Relaxed structures: GeBi2Te4

In GeBi2Te4, one Ge atom in 4 was replaced by Mo or Pd. All runs used one cell of 28 atoms, in which the atoms and the lattice relaxed.

Mo substituting for Ge in GeBi2Te4 (R-3m), 1 in 4, spin-polarized, relaxed in r2SCAN+rVV10:
{"group": "R-3m", "cell": {"a": 8.657, "c": 41.783}, "sites": [["Bi", "6c", 0, 0, 0.424], ["Bi", "18h", 0.0011, 0.5006, 0.5779], ["Ge", "9e", 0, 0.5, 0], ["Mo", "3a", 0, 0, 0], ["Te", "6c", 0, 0, 0.1311], ["Te", "6c", 0, 0, 0.2939], ["Te", "18h", 0.0008, 0.5004, 0.8693], ["Te", "18h", 0.0114, 0.5057, 0.7042]]}

Mo substituting for Ge in GeBi2Te4 (R-3m), 1 in 4, spin-polarized, relaxed in rVV10:
{"group": "R-3m", "cell": {"a": 8.86, "c": 41.646}, "sites": [["Bi", "6c", 0, 0, 0.4258], ["Bi", "18h", 0.001, 0.5005, 0.5761], ["Ge", "9e", 0, 0.5, 0], ["Mo", "3a", 0, 0, 0], ["Te", "6c", 0, 0, 0.1334], ["Te", "6c", 0, 0, 0.2929], ["Te", "18h", 0.0009, 0.5005, 0.133], ["Te", "18h", 0.0161, 0.508, 0.7047]]}

Pd substituting for Ge in GeBi2Te4 (R-3m), 1 in 4, spin-polarized, relaxed in r2SCAN+rVV10:
{"group": "R-3m", "cell": {"a": 8.623, "c": 41.788}, "sites": [["Bi", "6c", 0, 0, 0.4203], ["Bi", "18h", 0.0013, 0.5007, 0.5778], ["Ge", "9e", 0, 0.5, 0], ["Pd", "3a", 0, 0, 0], ["Te", "6c", 0, 0, 0.1314], ["Te", "6c", 0, 0, 0.2939], ["Te", "18h", 0.0041, 0.502, 0.13], ["Te", "18h", 0.0128, 0.5064, 0.7041]]}

Pd substituting for Ge in GeBi2Te4 (R-3m), 1 in 4, spin-polarized, relaxed in rVV10 (doubtful):
{"group": "R-3m", "cell": {"a": 8.819, "c": 41.498}, "sites": [["Bi", "6c", 0, 0, 0.4223], ["Bi", "18h", 0.0014, 0.5007, 0.5755], ["Ge", "9e", 0, 0.5, 0], ["Pd", "3a", 0, 0, 0], ["Te", "6c", 0, 0, 0.1348], ["Te", "6c", 0, 0, 0.2925], ["Te", "18h", 0.004, 0.502, 0.1332], ["Te", "18h", 0.0157, 0.5079, 0.705]]}
